Relaxed structures: CaCu2Ga3

One point defect at a time was put into CaCu2Ga3: Ca vacancy; Cu vacancy; Ga-on-Cu antisite. The perfect cell has 36 atoms. Its lattice was held, and the atoms relaxed.

A neutral Ca vacancy in CaCu2Ga3 (P6/mmm), 36-atom cell, relaxed in r2SCAN:
{"group": "R-3m", "cell": {"a": 9.223, "c": 24.258}, "sites": [["Ca", "3b", 0, 0, 0.5], ["Ca", "6c", 0, 0, 0.1655], ["Ca", "6c", 0, 0, 0.3334], ["Cu", "18f", 0, 0.3009, 0], ["Cu", "18g", 0, 0.334, 0.5], ["Ga", "18h", 0.0004, 0.5002, 0.9201], ["Ga", "18h", 0.0048, 0.5024, 0.4173], ["Ga", "18h", 0.0051, 0.5026, 0.2491]]}

A neutral Ca vacancy in CaCu2Ga3 (P6/mmm), 36-atom cell, relaxed in PBEsol:
{"group": "R-3m", "cell": {"a": 9.185, "c": 24.119}, "sites": [["Ca", "3b", 0, 0, 0.5], ["Ca", "6c", 0, 0, 0.1659], ["Ca", "6c", 0, 0, 0.3334], ["Cu", "18f", 0, 0.3001, 0], ["Cu", "18g", 0, 0.3329, 0.5], ["Ga", "18h", 0.0004, 0.5002, 0.9209], ["Ga", "18h", 0.0051, 0.5025, 0.2489], ["Ga", "18h", 0.0051, 0.5026, 0.4175]]}

A neutral Cu vacancy in CaCu2Ga3 (P6/mmm), 36-atom cell, relaxed in r2SCAN:
{"group": "R32", "cell": {"a": 9.223, "c": 24.258}, "sites": [["Ca", "9d", 0, 0.6654, 0], ["Ca", "9e", 0, 0.6744, 0.5], ["Cu", "3a", 0, 0, 0], ["Cu", "6c", 0, 0, 0.1668], ["Cu", "6c", 0, 0, 0.3335], ["Cu", "9d", 0, 0.3344, 0], ["Cu", "9e", 0, 0.3386, 0.5], ["Ga", "18f", 0.0002, 0.1645, 0.5809], ["Ga", "18f", 0.0004, 0.1674, 0.9168], ["Ga", "18f", 0.0013, 0.1679, 0.7497]]}

A neutral Cu vacancy in CaCu2Ga3 (P6/mmm), 36-atom cell, relaxed in PBEsol:
{"group": "R32", "cell": {"a": 9.185, "c": 24.119}, "sites": [["Ca", "9d", 0, 0.6739, 0], ["Ca", "9e", 0, 0.6654, 0.5], ["Cu", "3b", 0, 0, 0.5], ["Cu", "6c", 0, 0, 0.1661], ["Cu", "6c", 0, 0, 0.3332], ["Cu", "9d", 0, 0.3401, 0], ["Cu", "9e", 0, 0.3348, 0.5], ["Ga", "18f", 0.0003, 0.1643, 0.0803], ["Ga", "18f", 0.0004, 0.1673, 0.4169], ["Ga", "18f", 0.001, 0.1676, 0.2495]]}

A neutral Ga-on-Cu antisite in CaCu2Ga3 (P6/mmm), 36-atom cell, relaxed in r2SCAN:
{"group": "R32", "cell": {"a": 9.223, "c": 24.258}, "sites": [["Ca", "9d", 0, 0.6658, 0], ["Ca", "9e", 0, 0.665, 0.5], ["Cu", "3a", 0, 0, 0], ["Cu", "6c", 0, 0, 0.1671], ["Cu", "6c", 0, 0, 0.3333], ["Cu", "9d", 0, 0.3262, 0], ["Cu", "9e", 0, 0.3361, 0.5], ["Ga", "3b", 0, 0, 0.5], ["Ga", "18f", 0, 0.1702, 0.4141], ["Ga", "18f", 0.0017, 0.1666, 0.9161], ["Ga", "18f", 0.0027, 0.1678, 0.7497]]}

A neutral Ga-on-Cu antisite in CaCu2Ga3 (P6/mmm), 36-atom cell, relaxed in PBEsol:
{"group": "R32", "cell": {"a": 9.185, "c": 24.119}, "sites": [["Ca", "9d", 0, 0.665, 0], ["Ca", "9e", 0, 0.6657, 0.5], ["Cu", "3b", 0, 0, 0.5], ["Cu", "6c", 0, 0, 0.1668], ["Cu", "6c", 0, 0, 0.3328], ["Cu", "9d", 0, 0.3352, 0], ["Cu", "9e", 0, 0.3255, 0.5], ["Ga", "3a", 0, 0, 0], ["Ga", "18f", 0.0002, 0.1703, 0.0861], ["Ga", "18f", 0.0021, 0.1667, 0.416], ["Ga", "18f", 0.0029, 0.1679, 0.2498]]}
